Relaxed structures: NdNi2B2C

One point defect at a time was put into NdNi2B2C: C-on-B antisite; Ni vacancy; Nd vacancy. The perfect cell has 30 atoms. Its lattice was held, and the atoms relaxed.

NdNi2B2C (I4/mmm), spin-polarized, relaxed in PBEsol:
{"group": "I4/mmm", "cell": {"a": 3.588, "c": 10.11}, "sites": [["B", "4e", 0, 0, 0.3524], ["C", "2b", 0, 0, 0.5], ["Nd", "2a", 0, 0, 0], ["Ni", "4d", 0, 0.5, 0.25]]}

A neutral Nd vacancy in NdNi2B2C (I4/mmm), 30-atom cell, spin-polarized, relaxed in PBEsol:
{"group": "I4/m", "cell": {"a": 8.023, "c": 10.11}, "sites": [["B", "4e", 0, 0, 0.3531], ["B", "16i", 0.1025, 0.3038, 0.147], ["C", "2b", 0, 0, 0.5], ["C", "8h", 0.1016, 0.304, 0], ["Nd", "8h", 0.1103, 0.3025, 0.5], ["Ni", "4d", 0, 0.5, 0.25], ["Ni", "16i", 0.0988, 0.8011, 0.2469]]}
